Trigonal AuIn2Pd2Sb from first principles

This crystal was modelled from AuIn2Sn2Sb (R-3m; itself made from AuIn2 by substitution) by replacing Sn by Pd.

How was it computed?
We optimised the atoms and lattice with plane-wave PBEsol in our DFT code, keeping the symmetry. For comparison we relaxed it with the machine-learned potential PET-OMAD-S.

Computing times, on virtual CPUs of a shared AMD EPYC server
Method | k-points | One run
PBEsol (our DFT code) | 9×9×9 | 42 s on 1 CPU
r2SCAN (our DFT code) | 9×9×9 | 66 s on 1 CPU
HSE06 (our DFT code) | 7×7×7 | 41 s on 6 CPUs
PET-OMAD-S | n/a | under 1 s on 1 CPU
One run is the wall time to compute the 6-atom cell from scratch, at fixed geometry with those k-points, plus any analysis of its bands, orbitals and charges, which differs between methods.

An atom moved by 1.3 Å as the cell relaxed, so its bonds may not be those that it was built with. The cell's proportions changed by 42% as it relaxed. PBEsol: This metal's shear constants change too much with the k-mesh or smearing to give. The plasma energy is the unscreened one, from the bands' slopes on the Fermi surface, which was sampled on a fine grid of its own, and not on the k-mesh. It is not the plasmon's energy, which is shifted by transitions between bands. Among metals that have been measured, Drude fits to optical data mostly come within 10% of such values for simple and noble metals. They are up to about 40% lower for transition metals and their compounds, and lower still for strongly correlated ones. The mean over directions is a root mean square, and can be far from the value in any one direction: here the values in the basal plane and along c differ by a factor of up to 1.6. Spin-orbit coupling can matter with Au: in tests on metals with 5d elements, it lowered the plasma energy by 5% typically and 17% at most. The resistivity is only the part that phonons cause in a perfect, ordered crystal, by the Boltzmann equation with harmonic phonons and no thermal expansion. In tests, half of 74 compounds measured 1.1 to 2 times r2SCAN's value, or 1.2 to 2.1 times PBEsol's, in part from their defects. A quarter measured more, carbides often several times as much, and a few about a third less than was computed. Spin-orbit coupling is left out, and can matter with Au: in tests with Ta, W, Re, Ir and Pt, leaving it out put the resistivity 4 to 36% low. The mean over directions is the inverse of the mean conductivity, and is near a polycrystal's value.

Where are the atoms?
The crystal is trigonal, R-3m (No. 166, hexagonal axes), with a = 4.384 Å, c = 21.574 Å. Its sites are In 6c (0, 0, 0.2738); Pd 6c (0, 0, 0.1283); Sb 3b (0, 0, 1/2); Au 3a (0, 0, 0).

What is known of its stability?
At 0 K, PBEsol finds no imaginary vibration in a supercell of 384 atoms, though r2SCAN in our DFT code finds an imaginary vibration in a supercell of 384 atoms, which may only come from too few k-points.

What does the calculation predict?
Method | Formation energy (eV/atom) | Volume per atom (Å³) | Resistivity from phonons at 300 K (mean over directions), in μΩ cm | Drude plasma energy (mean over directions), in eV
PBEsol | −0.349 | 19.95 | 31.8 | 5.90
PET-OMAD-S | −0.361 | 19.99 | n/a | n/a

It has no band gap in PBEsol. It has none in HSE06 either. OptPBE-vdW in the program VASP disagrees on the volume per atom, giving 21.59 Å³.